Relaxed structures: Hf2GeSiO8

One point defect at a time was put into Hf2GeSiO8: O vacancy (next to 1 Ge); Ge-on-Hf antisite (site 1 of 2). The perfect cell has 24 atoms. Its lattice was held, and the atoms relaxed.

Hf2GeSiO8 (I-4), relaxed in PBEsol (GPAW):
{"group": "I-4", "cell": {"a": 4.803, "c": 10.448}, "sites": [["Ge", "2a", 0, 0, 0], ["Hf", "2b", 0, 0, 0.5], ["Hf", "2c", 0, 0.5, 0.25], ["O", "8g", 0.1668, 0.7525, 0.6701], ["O", "8g", 0.1693, 0.2774, 0.0827], ["Si", "2d", 0, 0.5, 0.75]]}

A neutral O vacancy (next to 1 Ge) in Hf2GeSiO8 (I-4), 24-atom cell, relaxed in PBEsol (GPAW):
23
Lattice="-2.4013 2.4013 5.2239 2.4013 -2.4013 5.2239 4.8026 4.8026 0" pbc="T T T"
O 1.218 1.582 1.807
O 3.558 3.19 1.771
Si 4.789 2.437 2.61
Hf 2.454 0.021 2.685
O 4.012 1.211 3.439
O 0.789 3.617 3.428
O 5.583 3.695 3.362
O -0.797 1.188 3.457
O 3.213 3.727 4.34
O 1.594 1.076 4.377
Hf 4.797 0.027 5.204
Ge 2.377 2.428 5.231
Hf 4.875 4.707 5.195
Ge -2.169 2.228 5.415
O 5.881 3.173 6.043
O 3.694 1.606 6.104
O 0.976 3.156 6.069
O 3.583 4.105 6.925
O 1.13 0.787 7.002
Si 2.386 -0.003 7.828
Hf 4.786 2.447 7.835
O 3.969 3.496 9.543
O 0.806 1.34 9.623

A neutral Ge-on-Hf antisite (site 1 of 2) in Hf2GeSiO8 (I-4), 24-atom cell, relaxed in PBEsol (GPAW):
24
Lattice="-2.4013 2.4013 5.2239 2.4013 -2.4013 5.2239 4.8026 4.8026 0" pbc="T T T"
Hf 2.401 2.401 0.013
Ge 0 0 0.108
O 1.205 1.502 1.75
O 3.598 3.301 1.75
Si 0.07 2.385 2.63
Si 4.733 2.418 2.63
O -0.77 1.136 3.395
O 5.573 3.667 3.395
O 3.877 1.262 3.509
O 0.926 3.54 3.509
O 1.538 1.001 4.415
O 3.265 3.802 4.415
Ge 0 0 4.905
Ge 2.401 2.401 5.236
O -0.948 1.434 5.985
O 5.751 3.369 5.985
O 3.722 1.564 6.109
O 1.08 3.239 6.109
O 1.318 0.873 7.104
O 3.484 3.929 7.104
Hf 0.056 2.305 7.82
Hf 4.747 2.498 7.82
O 0.834 1.289 9.615
O 3.969 3.513 9.615
